Relaxed structures: Sr3Ti2ZrO9

Biaxial strain was applied to Sr3Ti2ZrO9 in the (0001) plane. Positive strain is tensile. Indices refer to the conventional cell of the ordered crystal (P-3m1). On the cubic axes of the simpler crystal in which Ti and Zr aren't told apart, (0001) is of the type {111}. The atoms and the rest of the lattice relaxed, so that the only stress is the imposed one.

Sr3Ti2ZrO9 (P-3m1), -2.4% biaxial strain in the (0001) plane, relaxed in r2SCAN:
{"group": "P-3m1", "cell": {"a": 5.496, "c": 7.05}, "sites": [["O", "3e", 0, 0.5, 0], ["O", "6i", 0.1709, 0.3419, 0.3234], ["Sr", "1a", 0, 0, 0], ["Sr", "2d", "1/3", "2/3", 0.6819], ["Ti", "2d", "1/3", "2/3", 0.1619], ["Zr", "1b", 0, 0, 0.5]]}

Sr3Ti2ZrO9 (P-3m1), -2.4% biaxial strain in the (0001) plane, relaxed in PBEsol:
{"group": "P-3m1", "cell": {"a": 5.473, "c": 7.031}, "sites": [["O", "3e", 0, 0.5, 0], ["O", "6i", 0.1708, 0.3416, 0.3231], ["Sr", "1a", 0, 0, 0], ["Sr", "2d", "1/3", "2/3", 0.6834], ["Ti", "2d", "1/3", "2/3", 0.1619], ["Zr", "1b", 0, 0, 0.5]]}

Sr3Ti2ZrO9 (P-3m1), -1.2% biaxial strain in the (0001) plane, relaxed in r2SCAN:
{"group": "P-3m1", "cell": {"a": 5.563, "c": 6.982}, "sites": [["O", "3e", 0, 0.5, 0], ["O", "6i", 0.1713, 0.3426, 0.3242], ["Sr", "1a", 0, 0, 0], ["Sr", "2d", "1/3", "2/3", 0.6789], ["Ti", "2d", "1/3", "2/3", 0.1618], ["Zr", "1b", 0, 0, 0.5]]}

Sr3Ti2ZrO9 (P-3m1), -1.2% biaxial strain in the (0001) plane, relaxed in PBEsol:
{"group": "P-3m1", "cell": {"a": 5.54, "c": 6.958}, "sites": [["O", "3e", 0, 0.5, 0], ["O", "6i", 0.1712, 0.3423, 0.324], ["Sr", "1a", 0, 0, 0], ["Sr", "2d", "1/3", "2/3", 0.6797], ["Ti", "2d", "1/3", "2/3", 0.1616], ["Zr", "1b", 0, 0, 0.5]]}

Sr3Ti2ZrO9 (P-3m1), +1.2% biaxial strain in the (0001) plane, relaxed in r2SCAN:
{"group": "P-3m1", "cell": {"a": 5.698, "c": 6.86}, "sites": [["O", "3e", 0, 0.5, 0], ["O", "6i", 0.1718, 0.3436, 0.3256], ["Sr", "1a", 0, 0, 0], ["Sr", "2d", "1/3", "2/3", 0.6742], ["Ti", "2d", "1/3", "2/3", 0.1617], ["Zr", "1b", 0, 0, 0.5]]}

Sr3Ti2ZrO9 (P-3m1), +1.2% biaxial strain in the (0001) plane, relaxed in PBEsol:
{"group": "P-3m1", "cell": {"a": 5.675, "c": 6.83}, "sites": [["O", "3e", 0, 0.5, 0], ["O", "6i", 0.1717, 0.3435, 0.3255], ["Sr", "1a", 0, 0, 0], ["Sr", "2d", "1/3", "2/3", 0.674], ["Ti", "2d", "1/3", "2/3", 0.1613], ["Zr", "1b", 0, 0, 0.5]]}

Sr3Ti2ZrO9 (P-3m1), +2.4% biaxial strain in the (0001) plane, relaxed in r2SCAN:
{"group": "P-3m1", "cell": {"a": 5.766, "c": 6.806}, "sites": [["O", "3e", 0, 0.5, 0], ["O", "6i", 0.172, 0.3439, 0.3262], ["Sr", "1a", 0, 0, 0], ["Sr", "2d", "1/3", "2/3", 0.6725], ["Ti", "2d", "1/3", "2/3", 0.1618], ["Zr", "1b", 0, 0, 0.5]]}

Sr3Ti2ZrO9 (P-3m1), +2.4% biaxial strain in the (0001) plane, relaxed in PBEsol:
{"group": "P-3m1", "cell": {"a": 5.742, "c": 6.773}, "sites": [["O", "3e", 0, 0.5, 0], ["O", "6i", 0.1719, 0.3439, 0.3262], ["Sr", "1a", 0, 0, 0], ["Sr", "2d", "1/3", "2/3", 0.6718], ["Ti", "2d", "1/3", "2/3", 0.1612], ["Zr", "1b", 0, 0, 0.5]]}

Sr3Ti2ZrO9 (P-3m1), +2.4% biaxial strain in the (0001) plane, other dimensions held, relaxed in r2SCAN:
{"group": "P-3m1", "cell": {"a": 5.766, "c": 6.919}, "sites": [["O", "3e", 0, 0.5, 0], ["O", "6i", 0.1716, 0.3432, 0.3256], ["Sr", "1a", 0, 0, 0], ["Sr", "2d", "1/3", "2/3", 0.6767], ["Ti", "2d", "1/3", "2/3", 0.1629], ["Zr", "1b", 0, 0, 0.5]]}

Sr3Ti2ZrO9 (P-3m1), +2.4% biaxial strain in the (0001) plane, other dimensions held, relaxed in PBEsol:
{"group": "P-3m1", "cell": {"a": 5.742, "c": 6.891}, "sites": [["O", "3e", 0, 0.5, 0], ["O", "6i", 0.1715, 0.3431, 0.3255], ["Sr", "1a", 0, 0, 0], ["Sr", "2d", "1/3", "2/3", 0.6768], ["Ti", "2d", "1/3", "2/3", 0.1626], ["Zr", "1b", 0, 0, 0.5]]}
